Relaxed structures: TiZrSnSe6

In TiZrSnSe6, every Sn atom was replaced by V, Ge or Pb. Each began in the structure of TiZrSnSe6, and the atoms and the lattice relaxed within its symmetry.

TiZrSnSe6 (R3), relaxed in vdW-DF3-opt2 (Quantum ESPRESSO):
{"group": "R3", "cell": {"a": 6.479, "c": 18.167}, "sites": [["Se", "9b", 0.0058, 0.3192, 0.9134], ["Se", "9b", 0.0067, 0.6878, 0.0866], ["Sn", "3a", 0, 0, 0.6669], ["Ti", "3a", 0, 0, 0.0001], ["Zr", "3a", 0, 0, 0.3331]]}

TiZrVSe6 (R3), spin-polarized, relaxed in rVV10 (our DFT code):
{"group": "R3", "cell": {"a": 6.271, "c": 18.279}, "sites": [["Se", "9b", 0.0163, 0.3368, 0.086], ["Se", "9b", 0.0166, 0.6803, 0.914], ["Ti", "3a", 0, 0, 0.0003], ["V", "3a", 0, 0, 0.3332], ["Zr", "3a", 0, 0, 0.6665]]}

TiZrGeSe6 (R3), relaxed in rVV10 (our DFT code):
{"group": "R3", "cell": {"a": 6.509, "c": 17.946}, "sites": [["Ge", "3a", 0, 0, 0.3333], ["Se", "9b", 0.0027, 0.3229, 0.086], ["Se", "9b", 0.0037, 0.6822, 0.914], ["Ti", "3a", 0, 0, 0.0004], ["Zr", "3a", 0, 0, 0.6662]]}

TiZrPbSe6 (R3), relaxed in rVV10 (our DFT code):
{"group": "R3", "cell": {"a": 6.775, "c": 17.7}, "sites": [["Pb", "3a", 0, 0, 0.6655], ["Se", "9b", 0.0122, 0.3831, 0.5769], ["Se", "9b", 0.013, 0.6315, 0.7564], ["Ti", "3a", 0, 0, 0.0003], ["Zr", "3a", 0, 0, 0.3342]]}

TiZrPbSe6 (R3), relaxed in vdW-DF3-opt2 (Quantum ESPRESSO):
{"group": "R3", "cell": {"a": 6.634, "c": 17.645}, "sites": [["Pb", "3a", 0, 0, 0.3343], ["Se", "9b", 0.047, 0.7008, 0.5765], ["Se", "9b", 0.0485, 0.3462, 0.7569], ["Ti", "3a", 0, 0, 0.9992], ["Zr", "3a", 0, 0, 0.6664]]}

TiZrVSe6 (R3), held on the lattice of TiZrSnSe6, spin-polarized, relaxed in r2SCAN+rVV10 (our DFT code):
{"group": "R3", "cell": {"a": 6.477, "c": 18.566}, "sites": [["Se", "9b", 0.001, 0.3477, 0.2534], ["Se", "9b", 0.001, 0.653, 0.4133], ["Ti", "3a", 0, 0, 0], ["V", "3a", 0, 0, 0.6666], ["Zr", "3a", 0, 0, 0.3335]]}

TiZrVSe6 (R3), held on the lattice of TiZrSnSe6, spin-polarized, relaxed in rVV10 (our DFT code):
{"group": "R3", "cell": {"a": 6.596, "c": 18.219}, "sites": [["Se", "9b", 0.0153, 0.3357, 0.0821], ["Se", "9b", 0.016, 0.6797, 0.9179], ["Ti", "3a", 0, 0, 0.9998], ["V", "3a", 0, 0, 0.3339], ["Zr", "3a", 0, 0, 0.6664]]}
